MnCoSn2 (Fm-3m)

The starting structure is that of MnCoGa2 (Fm-3m), with Ga replaced by Sn.

Method
Structure relaxed by PBEsol in the program VASP. Relaxed separately: the machine-learned potential MACE-MPA-0.

Computing times, on virtual CPUs of a shared Intel Xeon server
Method | k-points | One run
PBEsol (VASP) | 10×10×10 | 91 s on 1 CPU
MACE-MPA-0 | n/a | under 1 s on 1 CPU
One run is the wall time to compute the 4-atom cell from scratch, at fixed geometry with those k-points, plus any analysis of its bands, orbitals and charges, which differs between methods.

PBEsol: This metal's phonons change too much with the k-mesh or smearing to give. The formation energy's elemental references include antiferromagnetic fcc Mn. The Fermi velocity is from interpolated bands, which at times puts it 10 to 20% too low. The density of states is a broadened average over interpolated bands, and can be 20% or more from the value at the Fermi level itself. Bulk MnCoSn2 was computed with parallel spins. At its relaxed geometry under PBEsol, one antiparallel start ends about 160 meV per magnetic atom lower, so the moment, gap and stability given are not the ground state's.

Properties
Property | PBEsol | MACE-MPA-0
Formation energy (eV/atom) | 0.209 | 0.240
Spin moment per atom (μB) | 0.68 | n/a
Volume per atom (Å³) | 15.70 | 17.65
Density of states at E_F (states/eV per atom) | 1.48 | n/a
Mean Fermi velocity (10⁵ m/s) | 2.2 | n/a

It has no band gap in PBEsol, and the states at the Fermi level are mainly Mn d and Co d.

Stability
At 0 K, PBEsol finds almost no stiffness against one strain. In PBEsol it is unstable against its elements.

Structure
{"space_group": "Fm-3m (No. 225)", "abc_angstrom": [6.31, 6.31, 6.31], "angles": [90, 90, 90], "sites": [["Mn", "4b", 0, 0, 0.5], ["Co", "4a", 0, 0, 0], ["Sn", "8c", 0.25, 0.25, 0.25]]}